Relaxed structures: PrYAl4

The amount of Ge in PrYAl4 was varied, by putting it in place of one Al atom in cells of 24 and 6 atoms. In each cell the atoms and the lattice relaxed.

Ge substituting for Al in PrYAl4 (F-43m), 25% Ge, spin-polarized, relaxed in PBE (VASP):
6
Lattice="-3.9356 0 -3.9356 0.0476 -3.9832 -3.9832 -3.9356 -3.9356 0" pbc="T T T"
Al -4.887 -4.953 -4.953
Al -2.918 -2.984 -4.953
Y 0.007 -3.943 -3.943
Al -2.918 -4.953 -2.984
Ge -4.899 -2.972 -2.972
Pr -1.941 -1.995 -1.995
